Relaxed structures: Ti3Ni2Si4

Films of Ti3Ni2Si4 with (001) faces were cut to different thicknesses. Each has the bulk's composition, and bare surfaces. Indices refer to the conventional cell of the ordered crystal (C2/m). The in-plane lattice was held at the bulk's, and all atoms relaxed.

Ti3Ni2Si4 (C2/m), relaxed in PBEsol:
{"group": "C2/m", "cell": {"a": 9.166, "b": 3.852, "c": 7.346, "beta": 112.25}, "sites": [["Ni", "4i", 0.1628, 0.5, 0.3277], ["Si", "4i", 0.0886, 0, 0.4111], ["Si", "4i", 0.2181, 0.5, 0.0656], ["Ti", "2a", 0, 0, 0], ["Ti", "4i", 0.1349, 0.5, 0.6887]]}

Ti3Ni2Si4 (C2/m), relaxed in r2SCAN+rVV10:
{"group": "C2/m", "cell": {"a": 9.233, "b": 3.837, "c": 7.337, "beta": 111.47}, "sites": [["Ni", "4i", 0.1675, 0.5, 0.3332], ["Si", "4i", 0.0876, 0, 0.4105], ["Si", "4i", 0.218, 0.5, 0.0665], ["Ti", "2a", 0, 0, 0], ["Ti", "4i", 0.1327, 0.5, 0.6904]]}

The (001) surface of Ti3Ni2Si4 (C2/m), 6.8 Å film, relaxed in r2SCAN:
9
Lattice="3.8375 0 0 -1.9187 4.6356 0 0 0 18.5907" pbc="T T F"
Si 0 1.857 6.758
Ti 1.919 0.129 7.157
Ni 1.919 2.686 7.572
Si 1.919 4.554 8.897
Ti 0 2.815 9.295
Si 1.919 1.076 9.693
Ni 1.919 2.944 11.018
Ti 0 0.866 11.434
Si 0 3.773 11.832

The (001) surface of Ti3Ni2Si4 (C2/m), 6.8 Å film, relaxed in PBEsol:
9
Lattice="3.8518 0 0 -1.9259 4.5829 0 0 0 18.5907" pbc="T T F"
Si 0 1.797 6.786
Ti 1.926 0.082 7.166
Ni 1.926 2.628 7.577
Si 1.926 4.495 8.903
Ti 0 2.783 9.295
Si 1.926 1.071 9.687
Ni 1.926 2.938 11.014
Ti 0 0.901 11.425
Si 0 3.769 11.805

The (001) surface of Ti3Ni2Si4 (C2/m), 6.8 Å film, relaxed in r2SCAN+rVV10:
9
Lattice="3.8369 0 0 -1.9185 4.6171 0 0 0 18.5907" pbc="T T F"
Si 0 1.85 6.756
Ti 1.918 0.122 7.157
Ni 1.918 2.671 7.578
Si 1.918 4.536 8.9
Ti 0 2.804 9.295
Si 1.918 1.072 9.691
Ni 1.918 2.936 11.012
Ti 0 0.869 11.434
Si 0 3.757 11.835

The (001) surface of Ti3Ni2Si4 (C2/m), 13.6 Å film, relaxed in r2SCAN:
18
Lattice="3.8375 0 0 -1.9187 4.6356 0 0 0 25.3898" pbc="T T F"
Si 0 1.656 6.901
Ti 0 4.503 7.037
Ni 1.919 2.448 7.679
Si 1.919 4.439 8.758
Si 1.919 1.024 9.576
Ti 0 2.945 9.57
Ti 0 0.306 11.307
Ni 1.919 2.208 11.513
Si 0 3.154 12.164
Si 1.919 0.655 13.226
Ni 0 1.601 13.876
Ti 1.919 3.503 14.083
Ti 1.919 0.864 15.82
Si 0 2.785 15.813
Si 1.919 4.005 16.632
Ni 0 1.362 17.711
Ti 0 3.942 18.353
Si 1.919 2.153 18.489

The (001) surface of Ti3Ni2Si4 (C2/m), 13.6 Å film, relaxed in PBEsol:
18
Lattice="3.8518 0 0 -1.9259 4.5829 0 0 0 25.3898" pbc="T T F"
Si 0 1.591 6.941
Ti 0 4.403 7.076
Ni 1.926 2.386 7.691
Si 1.926 4.357 8.791
Si 1.926 0.98 9.595
Ti 0 2.874 9.576
Ti 0 0.307 11.329
Ni 1.926 2.193 11.495
Si 0 3.104 12.165
Si 1.926 0.661 13.225
Ni 0 1.573 13.895
Ti 1.926 3.459 14.061
Ti 1.926 0.892 15.814
Si 0 2.785 15.795
Si 1.926 3.992 16.598
Ni 0 1.38 17.699
Ti 0 3.946 18.314
Si 1.926 2.175 18.449

The (001) surface of Ti3Ni2Si4 (C2/m), 13.6 Å film, relaxed in r2SCAN+rVV10:
18
Lattice="3.8369 0 0 -1.9185 4.6171 0 0 0 25.3898" pbc="T T F"
Si 0 1.648 6.903
Ti 0 4.479 7.044
Ni 1.918 2.435 7.687
Si 1.918 4.422 8.767
Si 1.918 1.015 9.584
Ti 0 2.926 9.573
Ti 0 0.307 11.312
Ni 1.918 2.201 11.512
Si 0 3.139 12.164
Si 1.918 0.655 13.226
Ni 0 1.593 13.877
Ti 1.918 3.487 14.078
Ti 1.918 0.868 15.817
Si 0 2.779 15.806
Si 1.918 3.989 16.623
Ni 0 1.359 17.703
Ti 0 3.932 18.346
Si 1.918 2.146 18.487

The (001) surface of Ti3Ni2Si4 (C2/m), 20.4 Å film, relaxed in r2SCAN:
27
Lattice="3.8375 0 0 -1.9187 4.6356 0 0 0 32.189" pbc="T T F"
Si 0 1.732 6.875
Ti 0 4.587 7.016
Ni 1.919 2.525 7.657
Si 1.919 4.516 8.738
Ti 0 3.012 9.539
Si 1.919 1.098 9.557
Ti 0 0.403 11.277
Ni 1.919 2.282 11.505
Si 0 3.252 12.121
Si 1.919 0.732 13.264
Ni 0 1.658 13.814
Ti 1.919 3.597 13.971
Si 0 2.84 15.635
Ti 1.919 0.994 16.094
Si 1.919 3.784 16.554
Ti 0 3.027 18.218
Ni 0 0.331 18.375
Si 1.919 1.257 18.925
Si 1.919 3.372 20.068
Ni 0 4.343 20.684
Ti 0 1.586 20.912
Si 1.919 0.89 22.632
Ti 1.919 3.612 22.65
Si 0 2.108 23.451
Ni 0 4.099 24.532
Ti 1.919 2.037 25.173
Si 0 0.256 25.314

The (001) surface of Ti3Ni2Si4 (C2/m), 20.4 Å film, relaxed in PBEsol:
27
Lattice="3.8518 0 0 -1.9259 4.5829 0 0 0 32.189" pbc="T T F"
Si 0 1.617 6.937
Ti 0 4.435 7.077
Ni 1.926 2.41 7.692
Si 1.926 4.379 8.794
Si 1.926 1.001 9.598
Ti 0 2.887 9.569
Ti 0 0.346 11.321
Ni 1.926 2.21 11.508
Si 0 3.146 12.145
Si 1.926 0.683 13.284
Ni 0 1.574 13.863
Ti 1.926 3.496 13.973
Si 0 2.803 15.645
Ti 1.926 0.983 16.094
Si 1.926 3.745 16.544
Ti 0 3.053 18.216
Ni 0 0.392 18.326
Si 1.926 1.282 18.905
Si 1.926 3.403 20.044
Ni 0 4.339 20.681
Ti 0 1.62 20.868
Si 1.926 0.965 22.591
Ti 1.926 3.662 22.62
Si 0 2.17 23.395
Ni 0 4.139 24.497
Ti 1.926 2.113 25.112
Si 0 0.349 25.252

The (001) surface of Ti3Ni2Si4 (C2/m), 20.4 Å film, relaxed in r2SCAN+rVV10:
27
Lattice="3.8369 0 0 -1.9185 4.6171 0 0 0 32.189" pbc="T T F"
Si 0 1.715 6.887
Ti 0 4.553 7.031
Ni 1.918 2.504 7.674
Si 1.918 4.489 8.756
Si 1.918 1.08 9.572
Ti 0 2.984 9.551
Ti 0 0.393 11.291
Ni 1.918 2.265 11.511
Si 0 3.227 12.13
Si 1.918 0.722 13.273
Ni 0 1.639 13.826
Ti 1.918 3.571 13.973
Si 0 2.828 15.637
Ti 1.918 0.99 16.094
Si 1.918 3.77 16.552
Ti 0 3.027 18.216
Ni 0 0.341 18.363
Si 1.918 1.258 18.916
Si 1.918 3.371 20.059
Ni 0 4.333 20.678
Ti 0 1.587 20.898
Si 1.918 0.9 22.617
Ti 1.918 3.614 22.638
Si 0 2.109 23.433
Ni 0 4.094 24.515
Ti 1.918 2.044 25.158
Si 0 0.266 25.302
